Relaxed structures from a DFT study of interstitial Ta in Y2O3 (Ia-3)

They can include metastable forms and reference structures, such as a clean host or a free molecule. Learned potentials proposed many of the starting structures, and made any amorphous part.

A periodic cell (O96TaY64, charge +4, atomic moments summing to 0.8 μB), relaxed in r2SCAN:
161
Lattice="-10.6087 -10.6087 0 -10.6087 0 -10.6087 0 -10.6087 -10.6087" pbc="T T T"
O -12.509 -12.041 -19.944
O -14.648 -14.233 -19.813
O -17.273 -16.918 -19.743
Ta -13.261 -13.261 -18.565
Y -12.984 -10.277 -18.503
Y -10.565 -7.925 -18.198
O -14.469 -11.836 -17.602
O -17.242 -14.911 -17.398
O -9.249 -9.603 -17.388
O -16.975 -19.716 -17.304
O -14.851 -17.411 -17.305
O -11.874 -12.288 -17.318
O -14.013 -14.481 -17.186
O -19.71 -17.298 -16.954
O -12.061 -9.203 -16.881
Y -13.236 -18.26 -15.88
Y -15.937 -15.99 -15.878
Y -18.571 -13.617 -15.886
Y -10.58 -10.596 -15.858
Y -7.956 -8.314 -15.911
Y -13.256 -12.93 -15.59
O -14.432 -19.833 -14.879
O -17.387 -17.289 -14.895
O -9.121 -11.993 -14.868
O -14.43 -9.244 -14.912
O -12.101 -14.554 -14.801
O -16.904 -14.44 -14.555
O -11.65 -17.409 -14.534
O -14.929 -12.074 -14.529
O -9.588 -9.133 -14.539
O -11.636 -6.791 -14.523
O -14.53 -16.957 -14.431
O -19.816 -14.871 -14.424
O -9.228 -14.883 -14.418
O -11.974 -11.657 -14.375
O -6.692 -9.556 -14.423
Y -15.917 -18.578 -13.599
Y -10.562 -13.29 -13.556
Y -18.215 -15.913 -13.257
Y -8.299 -10.598 -13.252
Y -2.993 -10.586 -13.306
Y -12.893 -5.347 -13.294
Y -12.92 -15.935 -13.216
Y -13.63 -10.566 -13.228
Y -5.351 -13.231 -12.966
Y -10.605 -18.552 -12.923
Y -15.933 -13.262 -12.889
Y -10.609 -7.961 -12.909
O -11.992 -20.174 -12.091
O -9.222 -16.965 -12.099
O -14.539 -14.858 -12.109
O -17.315 -11.651 -12.098
O -6.686 -11.638 -12.103
O -11.998 -9.553 -12.114
O -9.239 -6.323 -12.086
O -11.641 -14.431 -11.965
O -20.227 -12.081 -11.966
O -9.566 -12.088 -11.988
O -14.886 -9.122 -11.999
O -4.264 -9.113 -11.988
O -6.355 -6.792 -12.001
O -11.593 -3.839 -11.993
O -17.429 -14.524 -11.664
O -6.793 -14.528 -11.654
O -14.431 -11.979 -11.66
O -3.812 -11.967 -11.721
O -9.123 -9.217 -11.659
O -12.09 -17.297 -11.643
O -12.092 -6.669 -11.61
Y -10.585 -21.14 -10.644
Y -7.957 -18.207 -10.611
Y -15.913 -15.899 -10.61
Y -10.607 -15.91 -10.593
Y -13.254 -13.594 -10.6
Y -18.56 -12.904 -10.636
Y -7.996 -12.918 -10.631
Y -15.924 -10.616 -10.604
Y -10.62 -10.608 -10.606
Y -5.316 -10.586 -10.63
Y -13.265 -8.335 -10.63
Y -2.677 -8.262 -10.642
Y -7.949 -7.613 -10.62
Y -10.559 -5.336 -10.622
O -9.104 -14.537 -9.557
O -12.104 -11.979 -9.563
O -17.421 -9.223 -9.568
O -6.8 -9.224 -9.577
O -14.461 -6.709 -9.641
O -3.822 -6.662 -9.577
O -9.105 -3.933 -9.544
O -6.392 -12.096 -9.266
O -9.547 -17.415 -9.218
O -14.869 -14.411 -9.239
O -16.991 -12.102 -9.236
O -11.666 -9.108 -9.232
O -1.062 -9.111 -9.216
O -9.568 -6.794 -9.227
O -11.977 -14.865 -9.107
O -9.242 -11.639 -9.126
O -14.55 -9.562 -9.119
O -3.961 -9.498 -9.099
O -6.692 -6.338 -9.131
O -9.28 -1.002 -9.124
O -12.053 -4.076 -8.92
Y -10.608 -13.253 -8.292
Y -15.958 -7.988 -8.324
Y -5.335 -7.906 -8.297
Y -10.348 -2.668 -8.23
Y -8.306 -15.919 -7.961
Y -18.217 -10.603 -7.952
Y -12.927 -10.617 -7.95
Y -7.65 -10.567 -7.982
Y -13.538 -5.635 -8.018
Y -2.986 -5.295 -7.963
Y -8.264 -5.346 -7.932
Y -5.566 -13.245 -7.684
Y -10.579 -8.006 -7.616
Y -5.305 -2.66 -7.622
O -14.545 -11.657 -6.806
O -9.221 -9.575 -6.782
O -11.952 -6.414 -6.814
O -1.364 -6.351 -6.794
O -6.672 -4.273 -6.787
O -9.531 -14.42 -6.677
O -11.653 -12.111 -6.674
O -6.346 -9.118 -6.686
O -4.247 -6.805 -6.681
O -9.521 -3.816 -6.648
O -6.809 -11.98 -6.37
O -3.809 -3.934 -6.351
O -6.81 -1.376 -6.356
O -12.091 -9.25 -6.337
O -9.113 -6.688 -6.337
Y -10.598 -15.905 -5.309
Y -13.269 -12.928 -5.313
Y -15.915 -10.612 -5.32
Y -10.609 -10.623 -5.304
Y -5.354 -10.577 -5.291
Y -7.964 -8.3 -5.293
Y -2.649 -7.577 -5.283
Y -10.598 -5.327 -5.283
Y -5.293 -5.305 -5.307
Y -7.918 -2.994 -5.282
O -6.791 -6.695 -4.254
O -1.482 -3.934 -4.253
O -9.093 -11.998 -4.249
O -9.559 -9.12 -3.912
O -6.347 -3.824 -3.925
O -4.272 -1.482 -3.948
O -11.983 -11.663 -3.804
O -6.674 -9.589 -3.827
O -3.915 -6.359 -3.799
Y -10.589 -13.259 -3.024
Y -5.304 -7.952 -3.004
Y -8.307 -10.608 -2.656
Y -7.614 -5.315 -2.662
O -3.939 -4.255 -1.538
O -6.326 -6.779 -1.374
O -9.136 -9.233 -1.018
Y -2.658 -2.983 -0.323
Y -5.334 -5.317 -0.056

A periodic cell (O96TaY64, charge +5), relaxed in r2SCAN:
161
Lattice="-10.6087 -10.6087 0 -10.6087 0 -10.6087 0 -10.6087 -10.6087" pbc="T T T"
Y -21.213 -21.208 -21.205
O -12.078 -11.978 -20.17
O -14.865 -14.442 -19.848
O -17.286 -16.941 -19.695
Y -13.6 -15.909 -18.565
Y -12.926 -10.6 -18.563
Y -15.919 -13.262 -18.231
Y -10.605 -7.959 -18.226
O -17.301 -14.861 -17.384
O -14.542 -11.655 -17.383
O -9.206 -9.564 -17.414
O -16.94 -19.739 -17.291
O -14.887 -17.412 -17.29
O -11.65 -12.096 -17.287
O -19.723 -17.287 -16.951
O -14.423 -14.538 -16.955
O -12.078 -9.219 -16.964
Y -13.274 -18.176 -15.889
Y -15.918 -15.901 -15.913
Y -10.612 -15.908 -15.917
Y -18.561 -13.599 -15.911
Y -13.26 -12.92 -15.917
Y -15.921 -10.62 -15.909
Y -10.607 -10.602 -15.924
Y -5.358 -10.574 -15.871
Y -7.967 -8.278 -15.902
Y -10.587 -5.324 -15.893
O -14.436 -19.855 -14.923
O -17.409 -17.294 -14.853
O -12.094 -14.53 -14.877
O -9.099 -11.982 -14.871
O -14.389 -9.233 -14.885
O -11.643 -17.407 -14.528
O -16.956 -14.411 -14.512
O -9.547 -9.111 -14.532
O -11.645 -6.796 -14.538
O -14.537 -16.954 -14.405
O -19.841 -14.874 -14.42
O -9.223 -14.877 -14.418
O -14.841 -12.083 -14.427
O -11.984 -11.632 -14.413
O -6.671 -9.589 -14.437
Y -15.905 -18.566 -13.606
Y -10.584 -13.246 -13.649
Y -12.88 -15.959 -13.318
Y -18.242 -15.923 -13.273
Y -13.575 -10.554 -13.326
Y -8.3 -10.615 -13.259
Y -2.983 -10.609 -13.273
Y -12.921 -5.306 -13.258
Y -10.602 -18.572 -12.918
Y -15.952 -13.29 -12.925
Y -5.306 -13.268 -12.933
Y -10.596 -7.944 -12.939
O -17.363 -11.694 -12.163
O -11.968 -20.179 -12.105
O -9.222 -16.968 -12.1
O -14.495 -14.838 -12.091
O -11.518 -14.499 -12.067
O -6.697 -11.665 -12.109
O -11.985 -9.579 -12.087
O -14.825 -9.053 -12.061
O -9.226 -6.363 -12.105
O -20.188 -12.13 -11.983
O -9.618 -12.084 -11.971
O -4.246 -9.108 -12.002
O -6.322 -6.779 -11.977
O -11.659 -3.833 -11.998
O -12.091 -17.282 -11.653
O -3.817 -11.984 -11.694
O -12.108 -6.705 -11.653
O -6.801 -14.552 -11.645
O -17.39 -14.535 -11.637
O -9.131 -9.239 -11.628
O -14.594 -11.907 -11.33
Y -16.355 -10.164 -11.052
Y -13.054 -13.82 -10.795
Y -18.628 -12.944 -10.662
Y -5.338 -5.347 -10.664
Y -8.005 -18.156 -10.596
Y -10.552 -15.964 -10.612
Y -7.968 -12.928 -10.607
Y -10.564 -10.552 -10.643
Y -5.309 -10.602 -10.614
Y -13.23 -8.291 -10.649
Y -2.644 -8.284 -10.611
Y -7.954 -7.61 -10.601
Y -15.9 -5.308 -10.618
Y -10.618 -5.303 -10.615
Y -13.258 -2.986 -10.616
O -6.803 -9.214 -9.551
O -3.789 -6.558 -9.561
O -9.108 -3.927 -9.584
O -9.135 -14.528 -9.536
O -12.616 -11.99 -9.49
O -17.467 -9.157 -9.522
O -14.437 -6.79 -9.538
Ta -14.661 -11.86 -9.357
O -16.635 -11.927 -9.308
O -14.613 -9.886 -9.289
O -9.564 -17.389 -9.212
O -11.997 -14.863 -9.178
O -14.793 -13.906 -9.227
O -6.388 -12.094 -9.233
O -11.682 -9.125 -9.192
O -1.032 -9.108 -9.237
O -9.566 -6.812 -9.234
O -9.353 -11.655 -9.094
O -3.927 -9.523 -9.122
O -6.665 -6.294 -9.132
O -11.982 -4.261 -9.12
O -9.122 -1.07 -9.134
Y -10.598 -13.303 -8.258
Y -15.965 -7.892 -8.273
Y -5.302 -7.944 -8.288
Y -10.612 -2.651 -8.297
Y -8.343 -5.328 -7.97
Y -8.294 -15.899 -7.931
Y -18.229 -10.568 -7.927
Y -7.627 -10.605 -7.949
Y -2.953 -5.313 -7.913
Y -12.7 -10.42 -7.751
Y -10.561 -7.899 -7.577
Y -5.49 -2.857 -7.396
O -14.53 -11.726 -7.31
O -9.238 -9.564 -6.788
O -11.99 -6.34 -6.79
O -1.374 -6.314 -6.818
O -9.597 -14.399 -6.68
O -11.658 -12.038 -6.694
O -6.34 -9.111 -6.664
O -4.23 -6.776 -6.688
O -6.762 -4.393 -6.718
O -9.571 -3.818 -6.686
O -3.873 -3.914 -6.354
O -6.787 -1.417 -6.378
O -6.803 -11.979 -6.338
O -9.113 -6.689 -6.34
O -12.021 -9.149 -6.215
Y -13.217 -12.958 -5.295
Y -7.949 -8.299 -5.298
Y -2.625 -7.617 -5.317
Y -5.306 -5.36 -5.253
Y -8.013 -3.031 -5.257
Y -10.556 -10.605 -5.249
O -9.131 -12.005 -4.261
O -1.513 -3.928 -4.294
O -6.795 -6.69 -4.249
O -4.256 -1.514 -4.05
O -9.553 -9.117 -3.918
O -6.348 -3.82 -3.934
O -11.991 -11.681 -3.831
O -3.906 -6.347 -3.828
O -6.66 -9.578 -3.737
Y -5.29 -7.907 -3.061
Y -10.621 -13.286 -2.991
Y -8.364 -10.622 -2.701
Y -7.613 -5.309 -2.645
O -3.932 -4.271 -1.5
O -6.333 -6.871 -1.357
O -9.041 -9.251 -1.03

A periodic cell (O48TaY32, charge +4, atomic moments summing to 0.8 μB), relaxed in r2SCAN:
81
Lattice="0 0 -10.6087 0 10.6087 0 10.6087 0 0" pbc="T T T"
O 1.379 6.749 -9.691
O 3.868 1.361 -9.573
O 6.791 3.868 -9.578
O 9.105 9.206 -9.592
O 6.321 6.766 -9.252
O 6.762 0.904 -9.233
O 9.596 1.485 -9.239
O 1.042 3.853 -9.236
O 4.242 9.099 -9.234
O 9.202 6.323 -9.133
O 1.372 9.583 -9.112
O 3.963 4.198 -8.64
Y 5.481 2.439 -8.497
Y 10.548 7.979 -8.341
Y 2.116 5.464 -8.154
Y 7.62 5.31 -8
Y 2.949 10.589 -8.002
Y 8.324 10.573 -7.98
Y 10.604 2.595 -7.664
Y 5.322 7.984 -7.648
O 9.246 4.215 -6.816
O 6.644 9.602 -6.827
O 1.375 1.022 -6.745
O 6.12 3.896 -6.655
O 3.957 6.105 -6.697
O 1.039 6.78 -6.728
O 9.549 9.097 -6.707
O 4.219 1.943 -6.648
Ta 4.093 4.076 -6.52
O 9.112 1.364 -6.37
O 1.966 3.945 -6.397
O 6.86 6.74 -6.418
O 3.797 9.232 -6.382
Y 7.996 2.95 -5.289
Y 10.573 5.33 -5.301
Y 2.613 7.609 -5.286
Y 7.98 8.333 -5.33
Y 10.55 10.537 -5.305
Y 5.309 10.564 -5.269
Y 2.455 2.097 -5.133
Y 5.695 5.682 -4.916
O 3.91 3.939 -4.492
O 6.779 1.347 -4.29
O 9.083 6.633 -4.311
O 1.475 9.189 -4.275
O 9.614 3.772 -3.966
O 6.3 9.07 -3.965
O 4.195 6.847 -3.857
O 3.882 1.02 -3.816
O 0.916 1.364 -3.849
O 1.361 6.308 -3.831
O 9.207 9.517 -3.82
O 6.753 4.181 -3.749
Y 5.323 2.598 -2.99
Y 10.586 7.931 -2.995
Y 7.616 10.573 -2.666
Y 2.963 5.307 -2.615
Y 8.347 5.266 -2.628
Y 2.268 10.533 -2.617
Y 10.586 2.617 -2.287
Y 5.28 7.969 -2.266
O 9.22 1.004 -1.506
O 1.377 4.225 -1.499
O 6.647 6.288 -1.529
O 3.903 9.537 -1.5
O 6.337 1.463 -1.409
O 4.229 3.781 -1.364
O 9.531 6.777 -1.401
O 1.019 9.089 -1.391
O 9.112 3.891 -1.059
O 6.789 9.195 -1.082
O 1.498 1.357 -1.013
O 3.785 6.63 -0.998
Y 7.994 2.254 -0.065
Y 10.552 5.292 -0.057
Y 5.306 10.539 -0.061
Y 2.608 2.932 -0.009
Y 5.345 5.297 -0.04
Y 7.946 7.604 -0.024
Y 2.632 8.31 -0.024
Y 10.585 10.571 -0.025

A periodic cell (O96TaY64, charge +4, atomic moments summing to 0.9 μB), relaxed in r2SCAN:
161
Lattice="-10.6087 -10.6087 0 -10.6087 0 -10.6087 0 -10.6087 -10.6087" pbc="T T T"
O -12.106 -11.99 -20.183
O -14.876 -14.415 -19.849
O -17.284 -16.958 -19.739
Y -13.589 -15.908 -18.569
Y -12.879 -10.626 -18.556
Y -15.913 -13.245 -18.231
Y -10.604 -7.954 -18.225
O -17.289 -14.829 -17.4
O -14.549 -11.602 -17.394
O -9.234 -9.564 -17.4
O -16.959 -19.737 -17.284
O -14.83 -17.398 -17.289
O -11.654 -12.108 -17.288
O -19.739 -17.282 -16.96
O -14.415 -14.52 -16.966
O -12.108 -9.228 -16.943
Y -13.246 -18.229 -15.913
Y -15.908 -15.907 -15.909
Y -10.627 -15.871 -15.883
Y -18.569 -13.588 -15.909
Y -13.263 -12.914 -15.919
Y -15.883 -10.625 -15.873
Y -10.602 -10.604 -15.907
Y -5.314 -10.61 -15.908
Y -7.957 -8.29 -15.905
O -14.416 -19.848 -14.877
O -12.081 -14.545 -14.895
O -9.113 -12.001 -14.871
O -14.429 -9.23 -14.877
O -17.4 -17.288 -14.83
O -11.604 -17.392 -14.55
O -16.966 -14.414 -14.521
O -14.895 -12.08 -14.547
O -9.558 -9.132 -14.524
O -11.643 -6.822 -14.543
O -14.521 -16.965 -14.416
O -19.849 -14.875 -14.416
O -9.232 -14.876 -14.429
O -11.992 -11.664 -14.416
O -6.676 -9.57 -14.412
Y -15.909 -18.568 -13.59
Y -10.618 -13.25 -13.59
Y -12.915 -15.917 -13.263
Y -13.59 -10.617 -13.251
Y -8.296 -10.611 -13.265
Y -2.996 -10.613 -13.271
Y -18.23 -15.912 -13.246
Y -12.867 -5.313 -13.224
Y -10.627 -18.554 -12.879
Y -15.919 -13.261 -12.915
Y -5.314 -13.223 -12.867
Y -10.602 -7.976 -12.924
O -11.992 -20.181 -12.106
O -9.229 -16.941 -12.108
O -14.547 -14.894 -12.082
O -17.288 -11.653 -12.109
O -6.699 -11.654 -12.091
O -11.984 -9.569 -12.1
O -9.227 -6.373 -12.085
O -11.666 -14.415 -11.992
O -20.183 -12.105 -11.992
O -9.571 -12.099 -11.984
O -14.87 -9.111 -12.002
O -4.261 -9.125 -11.985
O -11.666 -3.812 -11.995
O -6.353 -6.816 -11.87
O -12.109 -17.287 -11.655
O -14.416 -11.991 -11.666
O -3.813 -11.994 -11.666
O -12.091 -6.697 -11.656
O -17.394 -14.548 -11.603
O -6.824 -14.542 -11.643
O -9.096 -9.229 -11.622
Y -5.301 -10.661 -10.659
Y -2.6 -8.331 -10.656
Y -10.658 -5.3 -10.662
Y -10.606 -21.214 -10.607
Y -7.955 -18.223 -10.604
Y -15.872 -15.881 -10.628
Y -10.606 -15.905 -10.602
Y -13.251 -13.588 -10.618
Y -18.556 -12.878 -10.627
Y -7.977 -12.922 -10.602
Y -15.906 -10.601 -10.606
Y -10.625 -10.623 -10.625
Y -13.264 -8.294 -10.612
Y -7.996 -7.649 -10.609
Y -15.908 -5.312 -10.611
Y -13.271 -2.995 -10.614
O -9.198 -3.85 -9.689
O -9.133 -14.522 -9.558
O -12.1 -11.982 -9.571
O -17.4 -9.232 -9.566
O -6.745 -9.222 -9.561
O -14.411 -6.674 -9.572
O -3.811 -6.717 -9.557
O -9.565 -17.398 -9.234
O -14.877 -14.428 -9.232
O -16.943 -12.107 -9.229
O -6.374 -12.083 -9.227
O -3.85 -9.688 -9.199
O -11.621 -9.095 -9.23
O -1.034 -9.119 -9.229
O -9.56 -6.745 -9.224
O -12.002 -14.869 -9.113
O -9.23 -11.62 -9.096
O -14.523 -9.556 -9.133
O -11.984 -4.26 -9.126
O -9.229 -1.033 -9.121
O -6.649 -6.382 -8.634
Y -5.13 -8.142 -8.499
Y -10.611 -13.263 -8.296
Y -15.905 -7.955 -8.292
Y -10.656 -2.599 -8.333
Y -8.499 -5.129 -8.142
Y -8.292 -15.904 -7.957
Y -18.224 -10.602 -7.955
Y -12.923 -10.6 -7.977
Y -7.65 -10.607 -7.996
Y -2.984 -5.276 -7.989
Y -10.608 -7.994 -7.65
Y -5.27 -2.608 -7.635
O -14.543 -11.641 -6.824
O -11.87 -6.352 -6.818
O -1.46 -6.368 -6.786
O -9.571 -14.41 -6.676
O -11.656 -12.09 -6.699
O -9.223 -9.559 -6.746
O -4.498 -6.699 -6.65
O -6.65 -4.497 -6.699
O -9.557 -3.809 -6.718
O -6.381 -8.637 -6.648
Ta -6.503 -6.502 -6.504
O -6.817 -11.869 -6.354
O -12.084 -9.225 -6.374
O -8.636 -6.648 -6.383
O -3.744 -3.861 -6.401
O -6.785 -1.459 -6.37
Y -10.611 -15.906 -5.314
Y -13.224 -12.866 -5.315
Y -10.662 -10.658 -5.301
Y -2.609 -7.634 -5.271
Y -7.989 -2.983 -5.277
Y -8.142 -8.498 -5.13
Y -4.907 -4.905 -4.907
O -6.7 -6.649 -4.498
O -9.125 -11.983 -4.261
O -1.543 -3.942 -4.274
O -9.689 -9.197 -3.851
O -6.401 -3.743 -3.862
O -4.274 -1.542 -3.943
O -11.995 -11.665 -3.813
O -6.718 -9.556 -3.81
O -3.862 -6.399 -3.745
Y -10.614 -13.27 -2.996
Y -5.277 -7.987 -2.984
Y -8.332 -10.655 -2.6
Y -7.635 -5.269 -2.609
O -6.369 -6.784 -1.46
O -3.943 -4.273 -1.543
O -9.12 -9.227 -1.034

A periodic cell (O48TaY32, charge +4, atomic moments summing to 0.9 μB), relaxed in r2SCAN:
81
Lattice="0 0 -10.6087 0 10.6087 0 10.6087 0 0" pbc="T T T"
Y 0.028 0.05 -10.564
Y 7.98 2.373 -10.555
Y 5.267 5.327 -10.556
Y 5.345 10.533 -10.286
O 3.817 1.337 -9.564
O 6.766 3.947 -9.582
O 1.469 6.697 -9.6
O 9.063 9.277 -9.65
O 6.338 6.851 -9.269
O 9.532 1.541 -9.226
O 1.023 3.813 -9.246
O 9.185 6.372 -9.162
O 4.171 9.06 -9.237
O 6.694 1.088 -9.073
O 3.895 4.275 -9.124
O 1.33 9.56 -9.13
Y 5.262 2.722 -8.321
Y 10.582 7.938 -8.335
Y 2.889 0.01 -7.978
Y 8.343 0.011 -7.978
Y 2.267 5.316 -7.98
Y 7.605 5.315 -7.981
Y 10.579 2.695 -7.625
Y 5.26 7.907 -7.639
O 6.693 9.541 -6.887
O 1.327 1.072 -6.832
O 9.186 4.262 -6.797
O 3.894 6.354 -6.834
O 4.169 1.573 -6.725
O 6.338 3.78 -6.691
O 1.024 6.819 -6.714
O 9.532 9.089 -6.732
O 1.468 3.935 -6.359
O 6.767 6.683 -6.379
O 3.817 9.293 -6.396
O 9.063 1.355 -6.309
Y 5.344 0.101 -5.679
Y 5.268 5.304 -5.404
Y 7.975 8.261 -5.402
Y 0.027 10.581 -5.397
Y 2.576 2.352 -5.343
Y 7.971 3.017 -5.325
Y 10.589 5.325 -5.345
Y 2.645 7.633 -5.346
O 3.776 3.915 -4.273
O 9.098 6.695 -4.302
O 1.481 9.232 -4.292
O 6.683 1.279 -4.041
O 4.249 6.737 -3.971
O 1.015 1.479 -3.949
O 9.558 3.815 -3.944
O 6.701 4.346 -3.876
O 1.369 6.349 -3.864
O 5.97 9.258 -3.939
O 9.256 9.479 -3.927
O 4.004 0.993 -3.747
Y 5.299 2.975 -3.02
Y 0.022 7.903 -3.035
Y 2.139 0.012 -2.676
Ta 5.369 0.009 -2.676
Y 8.042 0.015 -2.673
Y 2.918 5.315 -2.677
Y 8.34 5.316 -2.675
Y 0.024 2.728 -2.316
Y 5.3 7.654 -2.331
O 4.002 9.638 -1.602
O 1.37 4.281 -1.487
O 6.701 6.282 -1.476
O 9.257 1.157 -1.42
O 5.978 1.371 -1.417
O 4.25 3.892 -1.379
O 9.559 6.816 -1.407
O 1.015 9.153 -1.403
O 6.681 9.349 -1.315
O 1.484 1.4 -1.059
O 3.777 6.715 -1.078
O 9.1 3.938 -1.047
Y 2.646 2.999 -0.004
Y 10.59 5.309 -0.006
Y 7.971 7.615 -0.03
Y 2.576 8.278 -0.01

A periodic cell (O48TaY32, charge +4, atomic moments summing to 0.9 μB), relaxed in r2SCAN:
81
Lattice="0 0 -10.6087 0 10.6087 0 10.6087 0 0" pbc="T T T"
Y 2.628 3.024 -10.583
O 3.754 1.433 -9.497
O 6.812 3.928 -9.53
O 1.492 6.665 -9.543
O 8.637 9.25 -9.514
Ta 6.506 9.39 -9.405
O 6.393 7.255 -9.266
O 4.487 9.192 -9.258
O 6.652 0.8 -9.209
O 9.572 1.475 -9.185
O 1.061 3.794 -9.207
O 9.235 6.329 -9.168
O 3.962 4.295 -9.087
O 1.361 9.517 -9.098
Y 5.284 2.683 -8.26
Y 0.006 7.898 -8.248
Y 2.988 0.006 -7.914
Y 2.286 5.269 -7.933
Y 7.662 5.284 -7.911
Y 8.494 0.163 -7.755
Y 0.063 2.678 -7.573
Y 5.127 7.739 -7.416
O 6.647 9.5 -7.279
O 1.408 1.02 -6.78
O 9.236 4.28 -6.801
O 4.285 1.462 -6.662
O 6.369 3.798 -6.677
O 3.842 6.208 -6.674
O 1.013 6.791 -6.673
O 9.569 9.155 -6.676
O 1.504 3.904 -6.32
O 6.743 6.664 -6.34
O 3.818 9.172 -6.337
O 9.234 1.447 -6.223
Y 2.664 2.3 -5.282
Y 7.978 3.003 -5.281
Y 0.021 5.27 -5.28
Y 8 8.237 -5.295
Y 5.267 10.603 -5.27
Y 5.301 5.234 -5.242
Y 2.614 7.562 -5.237
Y 0.06 10.599 -5.247
O 6.821 1.328 -4.306
O 9.11 6.663 -4.29
O 3.817 3.89 -4.221
O 1.496 9.196 -4.243
O 1.081 1.475 -3.902
O 9.591 3.786 -3.914
O 4.27 6.766 -3.894
O 6.381 9.088 -3.94
O 3.965 0.984 -3.777
O 6.705 4.23 -3.806
O 1.388 6.311 -3.797
O 9.234 9.532 -3.81
Y 5.328 2.665 -3.036
Y 0.02 7.924 -3.016
Y 7.651 0.007 -2.694
Y 8.338 5.226 -2.689
Y 2.266 10.572 -2.676
Y 2.991 5.268 -2.637
Y 0.02 2.626 -2.311
Y 5.284 7.903 -2.315
O 9.249 1.005 -1.474
O 1.401 4.207 -1.486
O 6.726 6.326 -1.487
O 9.691 6.665 -1.458
O 3.857 9.486 -1.549
O 6.412 1.536 -1.445
O 4.308 3.766 -1.337
O 0.997 9.079 -1.341
O 1.525 1.327 -0.995
O 9.132 3.882 -1.03
O 3.828 6.651 -1.017
O 6.704 9.243 -0.815
Y 4.923 0.368 -0.378
Y 8.157 7.403 -0.175
Y 0.032 0.023 -0.005
Y 7.996 2.301 -0.018
Y 0.056 5.23 -0.002
Y 5.296 5.262 -0.031
Y 2.608 8.248 -0.019

A periodic cell (O48TaY32, charge +4, net moment 1 μB), relaxed in HSE06:
81
Lattice="0 0 -10.6087 0 10.6087 0 10.6087 0 0" pbc="T T T"
O 1.38 6.743 -9.679
O 3.861 1.359 -9.578
O 6.786 3.871 -9.577
O 9.11 9.207 -9.586
O 6.759 0.917 -9.232
O 9.592 1.48 -9.237
O 1.033 3.846 -9.238
O 6.33 6.768 -9.248
O 4.242 9.104 -9.234
O 9.197 6.327 -9.135
O 1.374 9.577 -9.117
O 3.95 4.199 -8.636
Y 5.464 2.448 -8.509
Y 10.547 7.981 -8.34
Y 2.101 5.45 -8.146
Y 7.615 5.312 -8
Y 2.946 10.58 -8.011
Y 8.322 10.578 -7.979
Y 10.594 2.586 -7.664
Y 5.328 7.991 -7.648
O 1.373 1.02 -6.75
O 9.245 4.211 -6.809
O 6.652 9.595 -6.82
O 4.217 1.952 -6.659
O 6.1 3.896 -6.659
O 3.951 6.086 -6.699
O 1.033 6.773 -6.725
O 9.544 9.103 -6.707
Ta 4.086 4.07 -6.526
O 9.118 1.363 -6.369
O 1.971 3.936 -6.397
O 6.853 6.739 -6.408
O 3.802 9.23 -6.387
Y 8.005 2.95 -5.283
Y 10.571 5.331 -5.288
Y 2.612 7.6 -5.285
Y 7.984 8.331 -5.325
Y 10.556 10.534 -5.304
Y 5.322 10.56 -5.267
Y 2.464 2.087 -5.147
Y 5.682 5.67 -4.929
O 3.911 3.937 -4.511
O 6.782 1.35 -4.282
O 9.092 6.636 -4.304
O 1.477 9.182 -4.269
O 9.61 3.778 -3.959
O 6.307 9.078 -3.962
O 0.932 1.366 -3.853
O 4.204 6.837 -3.857
O 3.885 1.02 -3.824
O 6.753 4.191 -3.76
O 1.363 6.315 -3.828
O 9.21 9.516 -3.823
Y 5.326 2.598 -2.997
Y 10.587 7.936 -2.992
Y 7.619 10.574 -2.662
Y 2.963 5.314 -2.605
Y 8.344 5.272 -2.628
Y 2.272 10.532 -2.616
Y 10.591 2.618 -2.29
Y 5.286 7.97 -2.267
O 9.221 1.011 -1.502
O 1.377 4.228 -1.493
O 6.649 6.293 -1.519
O 3.904 9.529 -1.494
O 6.341 1.463 -1.415
O 4.225 3.788 -1.365
O 9.53 6.774 -1.402
O 1.025 9.095 -1.39
O 9.117 3.89 -1.068
O 6.788 9.195 -1.082
O 1.494 1.36 -1.02
O 3.791 6.637 -1.001
Y 7.996 2.257 -0.065
Y 10.548 5.293 -0.056
Y 5.308 10.541 -0.063
Y 2.599 2.932 -0.018
Y 5.346 5.308 -0.04
Y 7.95 7.605 -0.024
Y 2.632 8.307 -0.019
Y 10.589 10.575 -0.023
